Relaxed structures: HfN

In HfN, every Hf atom was replaced by Ti, V or Zr. Each began in the structure of HfN, and the atoms and the lattice relaxed within its symmetry.

HfN (Fm-3m), relaxed in rSCAN (VASP):
{"group": "Fm-3m", "cell": {"a": 4.507}, "sites": [["Hf", "4a", 0, 0, 0], ["N", "4b", 0, 0, 0.5]]}

TiN (Fm-3m), held on the lattice of HfN, relaxed in rSCAN (VASP):
{"group": "Fm-3m", "cell": {"a": 4.507}, "sites": [["N", "4b", 0, 0, 0.5], ["Ti", "4a", 0, 0, 0]]}
